Relaxed structures: Tl3AsSe3

In Tl3AsSe3, every As atom was replaced by N or Bi. Each began in the structure of Tl3AsSe3, and the atoms and the lattice relaxed within its symmetry.

Tl3AsSe3 (R3m), relaxed in PBE (GPAW):
{"group": "R3m", "cell": {"a": 10.167, "c": 7.334}, "sites": [["As", "3a", 0, 0, 0.2961], ["Se", "9b", 0.0841, 0.5421, 0.8194], ["Tl", "9b", 0.0683, 0.5341, 0.3856]]}

Tl3NSe3 (R3m), relaxed in PBE (GPAW):
{"group": "R3m", "cell": {"a": 9.833, "c": 6.944}, "sites": [["N", "3a", 0, 0, 0.2603], ["Se", "9b", 0.1087, 0.2174, 0.1727], ["Tl", "9b", 0.0792, 0.5396, 0.3776]]}

Tl3BiSe3 (R3m), relaxed in PBE (GPAW):
{"group": "R3m", "cell": {"a": 9.872, "c": 8.211}, "sites": [["Bi", "3a", 0, 0, 0.2933], ["Se", "9b", 0.0563, 0.5282, 0.7961], ["Tl", "9b", 0.0768, 0.5384, 0.4098]]}
